Magnetic moments of LaYNi2O6 (Pmc21)

The starting structure is that of YErFe2O6 (Pmc21), with Fe replaced by Ni, and Er replaced by La.

VASP relaxed the atoms and the lattice in PBE+U, with PBE PAW potentials (O, Ni_pv, Y_sv, La), a 520 eV cutoff, Gaussian smearing of 0.05 eV, U = 6.2 eV on Ni d and 3×4×4 k-points along the computed cell's own vectors. r2SCAN was run once at that geometry, with no U, from the same starting spins. The spins are collinear and spin–orbit coupling is left out, so no moment has an orbital part. An atom's moment is the part within a sphere round it, so the atoms' moments needn't add up to the cell's. In a test, such moments on V to Ni lay typically 0.2 to 0.4 μB from measured ordered moments. In a test, a search of spin orders like the one below ended with antiparallel spins for three in four known antiferromagnets, and with parallel ones for seven in eight ferromagnets.

Computing times, on virtual CPUs of a shared server
Method | k-points | Work | Runs | Total CPU time
PBE+U (VASP) | 3×4×4 | 1 cell of 20 atoms, relaxed | 10 | 10 h
r2SCAN (VASP) | 3×4×4 | 1 cell of 20 atoms, fixed geometry | 1 | 1.7 h
A total includes any relaxation, mostly from another method's geometry, and further runs for band edges, spin states, other properties or references, whose cells and meshes can differ.

In a metal, r2SCAN tends to overstate moments. The PBE+U formation energy is against the pure elements, each relaxed by the same method but with no U on Ni. It includes the fitted corrections of Wang et al. (2021) that the Materials Project uses: −0.687 eV for each O and −2.541 eV for each Ni. In a test on known compounds, such values lay typically 0.05 eV per atom from measured enthalpies, and over 0.18 in one case of ten. It doesn't show whether the crystal is stable against other compounds.

The crystal is orthorhombic, Pmc21 (No. 26), with a = 7.688 Å, b = 5.362 Å, c = 5.553 Å. These and the sites are of the conventional cell, and the computed one has 20 atoms.

Element | Site | Position | Spin moment in PBE+U (μB) | Spin moment in r2SCAN (μB)
O | 2a | 0, 0.1475, 0.9685 | −0.14 | 0.00
O | 2b | 1/2, 0.3198, 0.0117 | −0.09 | 0.00
O | 4c | 0.1930, 0.4556, 0.2975 | −0.11 | 0.00
O | 4c | 0.2837, 0.0486, 0.7017 | −0.14 | −0.02
Ni | 4c | 0.2429, 0.2474, 0.0017 | 1.42 | 1.01
Y | 2a | 0, 0.7325, 0.0680 | 0.01 | 0.01
La | 2b | 1/2, 0.2402, 0.4499 | 0.00 | 0.01

Property | Method and value
Net spin moment of the 20-atom cell | PBE+U gives 4.00 μB, r2SCAN gives 4.00 μB
Formation energy | PBE+U gives −2.491 eV/atom
Volume | PBE+U gives 11.44 Å³ per atom

In PBE+U the state given has parallel spins, and no gap or one of under 0.1 eV. Its spins started with sizes of 3 μB on Ni. The crystal was first relaxed from a start with parallel spins, and two other patterns of signs were then tried at that geometry. The first state is the one given. The nearest other had antiparallel spins that cancel, and lay 107 meV per atom of Ni above it. An order that wasn't tried may lie lower. The relaxation kept the symmetry of the atoms and their starting spins. Any distortions of under 0.02 Å were then averaged out.